NaInI4 (P3m1)

This crystal was modelled from AgInBr4 (P3m1; itself made from CdBr2 by substitution) by replacing Ag by Na, then replacing Br by I.

How was it computed?
Structure relaxed by PBE+D3(BJ) in the program VASP. Relaxed separately: LDA+SOC (our DFT code) and r2SCAN+D4 (VASP).

Computing times, on virtual CPUs of a shared Intel Xeon (Granite Rapids) server
Method | k-points | One run
PBE+D3(BJ) (VASP) | 9×9×3 | not given
LDA+SOC (our DFT code) | 9×9×3 | 4.3 min on 1 CPU
r2SCAN+D4 (VASP) | 9×9×3 | not given
One run is the wall time to compute the 6-atom cell from scratch, at fixed geometry with those k-points, plus any analysis of its bands, orbitals and charges, which differs between methods.

The density of states is a broadened average over interpolated bands, and can be 20% or more from the value at the Fermi level itself. The formation energy's elemental references include the I2 molecule.

What does the calculation predict?
Property | PBE+D3(BJ) | LDA+SOC | r2SCAN+D4
Formation energy (eV/atom) | −0.855 | −0.899 | −0.885
Volume per atom (Å³) | 34.64 | 32.99 | 35.43
Bulk modulus (GPa) | 22 | n/a | n/a
Density of states at E_F (states/eV per atom) | 0.56 | 0.55 | 0.62
Shear modulus (GPa) | 3 | n/a | n/a
Highest phonon at Γ (cm⁻¹) | 157 | n/a | n/a

It has no band gap in PBE+D3(BJ), and the states at the Fermi level are mainly I p.

What is known of its stability?
At 0 K, PBE+D3(BJ) finds no imaginary vibration at the zone centre.

Where are the atoms?
The crystal is trigonal (P3m1). Its primitive cell in extended XYZ format, in Å:
6
Lattice="2.1642 0 3.7485 2.1642 0 -3.7485 0 12.8105 0" pbc="T T T"
I 2.164 9.301 -1.249
I 2.164 3.044 -1.249
I 2.164 0.233 1.249
I 0 6.607 0
Na 0 11.2 0
In 2.164 4.843 1.249